Tetragonal BeCu2Cl4 from first principles

The starting structure is a calculated one, made by putting other elements into a structure from the Materials Project or the Crystallography Open Database and relaxing it with the learned potential PET-OMat.

We optimised the atoms and lattice with plane-wave r2SCAN in our DFT code, keeping the symmetry. We then ran the hybrid HSE06 (VASP) on the result. For comparison we relaxed it with PBEsol (our DFT code) and the machine-learned potential PET-OMat-S+D3(BJ).

Computing times, on virtual CPUs of a shared AMD EPYC server
Method | k-points | One run
r2SCAN (our DFT code) | 6×6×6 | 44 s on 1 CPU
PBEsol (our DFT code) | 6×6×6 | 24 s on 1 CPU
r2SCAN+D4 (our DFT code) | 6×6×6 | 2.2 min on 1 CPU
HSE06 (VASP) | 4×4×4 | not given
DSH (our DFT code) | 4×4×4 | 1.8 min on 1 CPU
PET-OMat-S+D3(BJ) | n/a | under 1 s on 1 CPU
One run is the wall time to compute the 7-atom cell from scratch, at fixed geometry with those k-points, plus any analysis of its bands, orbitals and charges, which differs between methods. One run of DSH (our DFT code) leaves out the run for its permittivity.

Property | r2SCAN | HSE06 | PBEsol | PET-OMat-S+D3(BJ)
Band gap (eV) | 2.58 | 4.04 | 2.18 | n/a
Formation energy (eV/atom) | −1.028 | n/a | −0.880 | −0.999
Volume per atom (Å³) | 20.06 | n/a | 19.39 | 19.36
Mean static permittivity | 5.5 | n/a | 5.6 | n/a
Bulk modulus (GPa) | n/a | n/a | 33 | 35
Harmonic-mean electron mass (m_e) | 0.375 | n/a | 0.352 | n/a

In r2SCAN the gap is direct; the valence edge is mainly Cu d; the conduction edge is mainly Cu s and Cl s. The hybrid DSH in our DFT code disagrees on the band gap, giving 6.22 eV. BEEF-vdW in the program VASP disagrees on the volume per atom, giving 21.50 Å³.

At 0 K, r2SCAN finds no imaginary vibration at the zone centre.

data_BeCu2Cl4
_symmetry_space_group_name_H-M 'I-42m'
_symmetry_Int_Tables_number 121
_cell_length_a 5.375
_cell_length_b 5.375
_cell_length_c 9.719
_cell_angle_alpha 90
_cell_angle_beta 90
_cell_angle_gamma 90
loop_
_atom_site_label
_atom_site_fract_x
_atom_site_fract_y
_atom_site_fract_z
Be1 0 0 0
Cl1 0.277 0.277 0.3845
Cu1 0 0.5 0.25

Be has 4 Cl at 2.03 Å; Cu has 4 Cl at 2.32 Å.